Relaxed structures: In3Ga2AsSb4

In In3Ga2AsSb4, one Ga atom in 6 (site 2 of 2) was replaced by Si, Ge or Cd. All runs used one cell of 30 atoms, in which the atoms and the lattice relaxed.

In3Ga2AsSb4 (C2), relaxed in r2SCAN (our DFT code):
{"group": "C2", "cell": {"a": 6.293, "b": 31.586, "c": 4.446, "beta": 134.93}, "sites": [["As", "2b", 0, 0.3526, 0.5], ["Ga", "2a", 0, 0.0011, 0], ["Ga", "2a", 0, 0.5962, 0], ["In", "2a", 0, 0.1977, 0], ["In", "2a", 0, 0.3997, 0], ["In", "2a", 0, 0.8056, 0], ["Sb", "2b", 0, 0.1432, 0.5], ["Sb", "2b", 0, 0.5486, 0.5], ["Sb", "2b", 0, 0.7514, 0.5], ["Sb", "2b", 0, 0.9539, 0.5]]}

In3Ga2AsSb4 (C2), relaxed in PBEsol (our DFT code):
{"group": "C2", "cell": {"a": 6.267, "b": 31.41, "c": 4.427, "beta": 134.91}, "sites": [["As", "2b", 0, 0.3525, 0.5], ["Ga", "2a", 0, 0.0011, 0], ["Ga", "2a", 0, 0.5962, 0], ["In", "2a", 0, 0.1977, 0], ["In", "2a", 0, 0.3997, 0], ["In", "2a", 0, 0.8055, 0], ["Sb", "2b", 0, 0.1433, 0.5], ["Sb", "2b", 0, 0.5486, 0.5], ["Sb", "2b", 0, 0.7514, 0.5], ["Sb", "2b", 0, 0.9539, 0.5]]}

In3Ga2AsSb4 (C2), relaxed in optPBE-vdW (VASP):
{"group": "C2", "cell": {"a": 6.403, "b": 32.084, "c": 4.525, "beta": 134.92}, "sites": [["As", "2b", 0, 0.3525, 0.5], ["Ga", "2a", 0, 0.0011, 0], ["Ga", "2a", 0, 0.5963, 0], ["In", "2a", 0, 0.1978, 0], ["In", "2a", 0, 0.3998, 0], ["In", "2a", 0, 0.8054, 0], ["Sb", "2b", 0, 0.1435, 0.5], ["Sb", "2b", 0, 0.5486, 0.5], ["Sb", "2b", 0, 0.7514, 0.5], ["Sb", "2b", 0, 0.9538, 0.5]]}

In3Ga2AsSb4 (started in C2), relaxed in HSE06 (our DFT code):
{"group": "Imm2", "cell": {"a": 4.445, "b": 4.448, "c": 31.541}, "sites": [["As", "2a", 0, 0, 0.6475], ["Ga", "2b", 0, 0.5, 0.4037], ["Ga", "2b", 0, 0.5, 0.999], ["In", "2b", 0, 0.5, 0.1948], ["In", "2b", 0, 0.5, 0.6004], ["In", "2b", 0, 0.5, 0.8023], ["Sb", "2a", 0, 0, 0.0462], ["Sb", "2a", 0, 0, 0.2485], ["Sb", "2a", 0, 0, 0.4513], ["Sb", "2a", 0, 0, 0.8564]]}

Si substituting for Ga (site 2 of 2) in In3Ga2AsSb4 (C2), 1 in 6, relaxed in r2SCAN (our DFT code):
30
Lattice="4.48 4.4461 0 4.4826 -8.8947 0 -2.24 -2.223 -15.7662" pbc="T T T"
Ga 2.26 -6.648 -15.733
Ga 2.241 -2.224 -15.724
Ga 2.222 2.2 -15.733
Sb 4.482 -6.671 -14.239
Sb -0.008 -2.253 -14.224
Sb 4.49 -2.194 -14.224
Ga 4.475 -8.895 -12.727
Si 0.001 -4.447 -12.726
Ga 4.49 -4.448 -12.727
Sb 2.215 -4.452 -11.281
Sb 2.266 0.004 -11.281
Sb 2.242 -8.894 -11.248
In 2.221 -6.679 -9.526
In 2.241 -2.224 -9.537
In 2.261 2.231 -9.526
Sb 4.482 -6.671 -7.863
Sb 0.011 -2.22 -7.838
Sb 4.471 -2.227 -7.838
In 4.479 -8.886 -6.127
In 4.486 -4.457 -6.127
In 4.481 -0.001 -6.116
As 6.722 -4.448 -4.651
As 2.249 -4.452 -4.649
As 2.233 0.004 -4.649
In 6.71 -6.669 -3.16
In 2.241 -2.224 -3.161
In 6.734 -2.228 -3.16
Sb 4.491 -2.214 -1.458
Sb 4.471 2.212 -1.458
Sb 4.482 -6.671 -1.431

Si substituting for Ga (site 2 of 2) in In3Ga2AsSb4 (C2), 1 in 6, relaxed in PBEsol (our DFT code):
30
Lattice="4.4611 4.4229 0 4.4644 -8.849 0 -2.2306 -2.2114 -15.6948" pbc="T T T"
Ga 2.251 -6.612 -15.662
Ga 2.232 -2.213 -15.651
Ga 2.213 2.187 -15.662
Sb 4.464 -6.637 -14.175
Sb -0.009 -2.243 -14.161
Sb 4.472 -2.182 -14.161
Ga 4.458 -8.85 -12.669
Si 0.001 -4.424 -12.668
Ga 4.469 -4.424 -12.669
Sb 2.233 -8.848 -11.196
Sb 2.203 -4.43 -11.227
Sb 2.26 0.005 -11.227
In 2.209 -6.645 -9.48
In 2.232 -2.213 -9.492
In 2.254 2.22 -9.48
Sb 4.464 -6.637 -7.831
Sb 0.013 -2.209 -7.801
Sb 4.451 -2.217 -7.801
In 4.46 -8.838 -6.099
In 4.467 -4.436 -6.099
In 4.462 -0.001 -6.085
As 2.241 -4.43 -4.629
As 6.694 -4.426 -4.632
As 2.222 0.005 -4.629
In 6.681 -6.633 -3.145
In 2.232 -2.213 -3.148
In 6.708 -2.218 -3.145
Sb 4.473 -2.202 -1.455
Sb 4.452 2.199 -1.455
Sb 4.464 -6.637 -1.425

Si substituting for Ga (site 2 of 2) in In3Ga2AsSb4 (C2), 1 in 6, relaxed in optPBE-vdW (VASP):
30
Lattice="4.5533 4.5166 0 4.5576 -9.0376 0 -2.2767 -2.2583 -16.0548" pbc="T T T"
Ga 2.3 -6.752 -16.024
Ga 2.278 -2.26 -16.014
Ga 2.257 2.232 -16.024
Sb 4.557 -6.779 -14.502
Sb -0.009 -2.296 -14.486
Sb 4.565 -2.224 -14.486
Si 0.001 -4.518 -12.959
Ga 4.559 -4.517 -12.959
Ga -0.003 -0.003 -12.959
Sb 2.241 -4.526 -11.479
Sb 2.315 0.006 -11.479
Sb 2.28 -9.037 -11.447
In 2.252 -6.79 -9.693
In 2.278 -2.26 -9.707
In 2.304 2.27 -9.693
Sb 4.557 -6.779 -8.013
Sb 0.014 -2.254 -7.979
Sb 4.542 -2.266 -7.979
In 4.554 -9.025 -6.244
In 4.56 -4.532 -6.244
In 4.555 -0.001 -6.231
As 2.287 -4.525 -4.735
As 6.834 -4.52 -4.738
As 2.269 0.006 -4.735
In 6.82 -6.775 -3.216
In 2.278 -2.26 -3.219
In 6.847 -2.265 -3.216
Sb 4.557 -6.779 -1.46
Sb 4.566 -2.249 -1.492
Sb 4.543 2.246 -1.492

Si substituting for Ga (site 2 of 2) in In3Ga2AsSb4 (C2), 1 in 6, relaxed in HSE06 (our DFT code):
30
Lattice="4.4652 4.4576 0 4.4622 -8.9122 0 -2.2326 -2.2288 -15.7628" pbc="T T T"
Ga 2.244 -6.664 -15.731
Ga 2.232 -2.228 -15.721
Ga 2.219 2.209 -15.731
Sb 4.463 -6.684 -14.231
Sb -0.007 -2.256 -14.208
Sb 4.47 -2.2 -14.208
Ga 4.458 -8.909 -12.726
Si -0.001 -4.457 -12.726
Ga 4.467 -4.458 -12.726
Sb 2.2 -4.461 -11.261
Sb 2.264 0.005 -11.261
Sb 2.23 -8.913 -11.233
In 2.21 -6.694 -9.525
In 2.232 -2.228 -9.536
In 2.253 2.238 -9.525
Sb 4.463 -6.684 -7.859
Sb 0.009 -2.223 -7.836
Sb 4.454 -2.232 -7.836
In 4.46 -8.903 -6.135
In 4.466 -4.465 -6.135
In 4.464 0.001 -6.129
As 2.236 -4.46 -4.651
As 6.695 -4.455 -4.653
As 2.227 0.004 -4.651
In 6.685 -6.681 -3.165
In 2.232 -2.228 -3.166
In 6.706 -2.229 -3.165
Sb 4.472 -2.218 -1.458
Sb 4.456 2.22 -1.458
Sb 4.463 -6.684 -1.436

Ge substituting for Ga (site 2 of 2) in In3Ga2AsSb4 (C2), 1 in 6, relaxed in r2SCAN (our DFT code):
30
Lattice="4.4798 4.4563 0 4.4827 -8.9156 0 -2.2399 -2.2282 -15.8018" pbc="T T T"
Ga 2.26 -6.678 -15.782
Ga 6.705 -6.696 -15.782
Ga 2.241 -2.229 -15.782
Sb 4.482 -6.687 -14.274
Sb -0.006 -2.21 -14.289
Sb 4.488 -2.249 -14.289
Ga 4.462 -8.909 -12.763
Ga 4.503 -4.465 -12.763
Ge 0.001 -4.457 -12.742
Sb 2.242 -8.915 -11.271
Sb 2.286 -4.458 -11.261
Sb 2.196 0 -11.261
In 2.239 -6.698 -9.539
In 6.725 -6.676 -9.539
In 2.241 -2.229 -9.531
Sb 4.482 -6.687 -7.854
Sb -0.002 -2.232 -7.849
Sb 4.483 -2.226 -7.849
In 4.482 -8.915 -6.139
In 4.482 -4.459 -6.139
In 4.481 -0.001 -6.13
As 2.245 -4.458 -4.659
As 6.722 -4.459 -4.661
As 2.236 0 -4.659
In 6.717 -6.687 -3.175
In 2.241 -2.229 -3.174
In 6.727 -2.23 -3.175
Sb 4.482 -6.687 -1.459
Sb 4.484 -2.227 -1.467
Sb 4.477 2.225 -1.467

Ge substituting for Ga (site 2 of 2) in In3Ga2AsSb4 (C2), 1 in 6, relaxed in PBEsol (our DFT code):
30
Lattice="4.4611 4.4342 0 4.4652 -8.8726 0 -2.2306 -2.2171 -15.7224" pbc="T T T"
Ga 6.677 -6.666 -15.703
Ga 2.252 -6.643 -15.703
Ga 2.232 -2.218 -15.702
Sb 4.465 -6.655 -14.204
Sb -0.007 -2.201 -14.219
Sb 4.471 -2.236 -14.219
Ga 4.444 -8.866 -12.698
Ge 0.001 -4.436 -12.677
Ga 4.485 -4.443 -12.698
Sb 2.234 -8.872 -11.212
Sb 2.274 -4.436 -11.204
Sb 2.19 -0.001 -11.204
In 2.228 -6.665 -9.49
In 6.701 -6.644 -9.49
In 2.232 -2.218 -9.482
Sb 4.465 -6.655 -7.818
Sb -0.001 -2.222 -7.809
Sb 4.465 -2.215 -7.809
In 4.464 -8.87 -6.109
In 4.465 -4.439 -6.109
In 4.462 -0.001 -6.096
As 2.238 -4.437 -4.637
As 6.695 -4.438 -4.64
As 2.226 0 -4.637
In 6.689 -6.654 -3.159
In 2.232 -2.218 -3.158
In 6.701 -2.221 -3.159
Sb 4.465 -6.655 -1.451
Sb 4.467 -2.216 -1.463
Sb 4.458 2.213 -1.463

Ge substituting for Ga (site 2 of 2) in In3Ga2AsSb4 (C2), 1 in 6, relaxed in optPBE-vdW (VASP):
30
Lattice="4.5538 4.5284 0 4.5587 -9.0617 0 -2.2769 -2.2642 -16.0754" pbc="T T T"
Ga 2.3 -6.785 -16.058
Ga 6.816 -6.808 -16.058
Ga 2.279 -2.266 -16.057
Sb 4.558 -6.797 -14.523
Sb 4.564 -2.282 -14.538
Sb -0.007 -2.249 -14.538
Ga 4.541 -9.055 -12.982
Ge 0.002 -4.53 -12.963
Ga 4.575 -4.538 -12.982
Sb 2.281 -9.061 -11.46
Sb 2.316 -4.531 -11.45
Sb 2.241 0 -11.45
In 2.273 -6.809 -9.701
In 6.843 -6.784 -9.701
In 2.279 -2.266 -9.69
Sb 4.558 -6.797 -7.996
Sb -0.001 -2.268 -7.983
Sb 4.558 -2.263 -7.983
In 4.558 -9.058 -6.251
In 4.558 -4.535 -6.251
In 4.555 -0.002 -6.237
As 2.285 -4.532 -4.741
As 6.835 -4.532 -4.745
As 2.272 0.001 -4.741
In 6.829 -6.796 -3.228
In 2.279 -2.266 -3.227
In 6.84 -2.269 -3.228
Sb 4.558 -6.797 -1.487
Sb 4.56 -2.264 -1.498
Sb 4.551 2.26 -1.498

Ge substituting for Ga (site 2 of 2) in In3Ga2AsSb4 (C2), 1 in 6, relaxed in HSE06 (our DFT code):
30
Lattice="4.4727 4.461 0 4.4708 -8.9201 0 -2.2364 -2.2305 -15.8063" pbc="T T T"
Ga 2.249 -6.686 -15.789
Ga 6.693 -6.694 -15.789
Ga 2.236 -2.23 -15.791
Sb 4.471 -6.69 -14.275
Sb 4.476 -2.257 -14.29
Sb -0.005 -2.203 -14.29
Ga 4.451 -8.91 -12.763
Ga 4.492 -4.47 -12.763
Ge -0.001 -4.46 -12.744
Sb 2.235 -8.92 -11.264
Sb 2.285 -4.46 -11.25
Sb 2.186 0 -11.25
In 2.238 -6.701 -9.541
In 6.704 -6.679 -9.541
In 2.236 -2.23 -9.532
Sb -0.005 -2.233 -7.852
Sb 4.477 -2.226 -7.852
Sb 4.471 -6.69 -7.848
In 4.471 -4.459 -6.146
In 0 -0.001 -6.146
In 4.472 0.001 -6.143
As 2.236 -4.459 -4.665
As 6.708 -4.459 -4.664
As 2.235 -0.001 -4.665
In 6.705 -6.691 -3.18
In 2.236 -2.23 -3.18
In 6.71 -2.228 -3.18
Sb 4.471 -6.69 -1.469
Sb 4.472 -2.23 -1.472
Sb 4.472 2.231 -1.472

Cd substituting for Ga (site 2 of 2) in In3Ga2AsSb4 (C2), 1 in 6, relaxed in r2SCAN (our DFT code):
30
Lattice="4.4461 4.4572 0 4.4686 -8.9369 0 -2.2231 -2.2286 -15.8681" pbc="T T T"
Ga 2.231 -2.236 -15.859
Ga 2.257 -11.136 -15.848
Ga 2.227 -6.73 -15.848
Sb 4.451 -2.315 -14.365
Sb 0.01 -2.157 -14.365
Sb 4.465 -6.705 -14.33
Ga 4.453 -8.922 -12.833
Cd 0.007 -4.465 -12.805
Ga 4.476 -4.487 -12.833
Sb 2.242 -8.933 -11.33
Sb 2.335 -4.463 -11.266
Sb 2.126 -0.01 -11.266
In 2.274 -6.701 -9.594
In 6.655 -6.708 -9.594
In 2.231 -2.236 -9.569
Sb -0.018 -2.243 -7.883
Sb 4.479 -2.23 -7.883
Sb 4.465 -6.705 -7.839
In 4.457 -4.457 -6.164
In 0.004 -0.015 -6.164
In 4.454 -0.007 -6.173
As 2.226 -4.462 -4.675
As 6.688 -4.476 -4.671
As 2.235 -0.01 -4.675
In 2.231 -2.236 -3.195
In 6.668 -2.238 -3.194
In 2.24 2.223 -3.194
Sb 4.465 -6.705 -1.496
Sb 4.442 -2.254 -1.457
Sb 4.466 2.239 -1.457

Cd substituting for Ga (site 2 of 2) in In3Ga2AsSb4 (C2), 1 in 6, relaxed in PBEsol (our DFT code):
30
Lattice="4.4225 4.436 0 4.4494 -8.8988 0 -2.2113 -2.218 -15.7955" pbc="T T T"
Ga 2.249 -11.088 -15.775
Ga 2.219 -6.7 -15.775
Ga 2.22 -2.227 -15.785
Sb 4.445 -6.676 -14.262
Sb 4.43 -2.298 -14.291
Sb 0.011 -2.156 -14.291
Ga 4.435 -8.884 -12.774
Ga 4.455 -4.468 -12.774
Cd 0.009 -4.445 -12.746
Sb 2.234 -8.894 -11.276
Sb 2.315 -4.442 -11.218
Sb 2.125 -0.012 -11.218
In 2.265 -6.671 -9.552
In 6.624 -6.682 -9.552
In 2.22 -2.227 -9.526
Sb -0.018 -2.232 -7.85
Sb 4.458 -2.222 -7.85
Sb 4.445 -6.676 -7.806
In 4.436 -4.438 -6.136
In 0.004 -0.016 -6.136
In 4.431 -0.009 -6.146
As 6.656 -4.458 -4.65
As 2.216 -4.443 -4.654
As 2.224 -0.011 -4.654
In 2.22 -2.227 -3.182
In 6.634 -2.23 -3.181
In 2.229 2.212 -3.181
Sb 4.445 -6.676 -1.488
Sb 4.421 -2.245 -1.448
Sb 4.442 2.227 -1.448

Cd substituting for Ga (site 2 of 2) in In3Ga2AsSb4 (C2), 1 in 6, relaxed in optPBE-vdW (VASP):
30
Lattice="4.522 4.5345 0 4.5501 -9.097 0 -2.261 -2.2672 -16.1358" pbc="T T T"
Ga 2.301 -11.334 -16.117
Ga 2.267 -6.85 -16.117
Ga 2.27 -2.277 -16.126
Sb 4.545 -6.825 -14.57
Sb 4.53 -2.352 -14.6
Sb 0.011 -2.201 -14.6
Ga 4.534 -9.082 -13.048
Ga 4.557 -4.569 -13.048
Cd 0.009 -4.544 -13.018
Sb 2.284 -9.092 -11.514
Sb 2.372 -4.541 -11.454
Sb 2.168 -0.012 -11.454
In 2.318 -6.818 -9.755
In 6.773 -6.833 -9.755
In 2.27 -2.277 -9.728
Sb 4.545 -6.825 -7.974
Sb -0.018 -2.283 -8.019
Sb 4.559 -2.27 -8.019
In 4.537 -4.537 -6.273
In 0.004 -0.017 -6.273
In 4.531 -0.009 -6.281
As 6.806 -4.558 -4.752
As 2.267 -4.542 -4.755
As 2.274 -0.011 -4.755
In 2.27 -2.277 -3.248
In 6.784 -2.281 -3.247
In 2.278 2.262 -3.247
Sb 4.545 -6.825 -1.524
Sb 4.52 -2.295 -1.483
Sb 4.542 2.276 -1.483

Cd substituting for Ga (site 2 of 2) in In3Ga2AsSb4 (C2), 1 in 6, relaxed in HSE06 (our DFT code):
30
Lattice="4.467 4.4528 0 4.4673 -8.9057 0 -2.2335 -2.2264 -15.8623" pbc="T T T"
Ga 2.234 -2.226 -15.857
Ga 2.243 -11.104 -15.841
Ga 2.225 -6.707 -15.841
Sb 4.461 -2.304 -14.372
Sb 0.007 -2.149 -14.372
Sb 4.467 -6.679 -14.327
Ga 4.451 -8.893 -12.809
Cd 0 -4.453 -12.792
Ga 4.483 -4.465 -12.809
Sb 2.234 -8.906 -11.32
Sb 2.329 -4.445 -11.262
Sb 2.138 -0.008 -11.262
In 2.267 -6.677 -9.577
In 6.667 -6.682 -9.577
In 2.234 -2.226 -9.551
Sb -0.02 -2.237 -7.883
Sb 4.487 -2.216 -7.883
Sb 4.467 -6.679 -7.843
In 4.464 -4.438 -6.159
In 0.003 -0.014 -6.159
In 4.467 0 -6.167
As 6.701 -4.453 -4.677
As 2.226 -4.446 -4.681
As 2.241 -0.006 -4.681
In 2.234 -2.226 -3.192
In 6.686 -2.221 -3.19
In 2.248 2.221 -3.19
Sb 4.467 -6.679 -1.507
Sb 4.452 -2.242 -1.473
Sb 4.482 2.242 -1.473
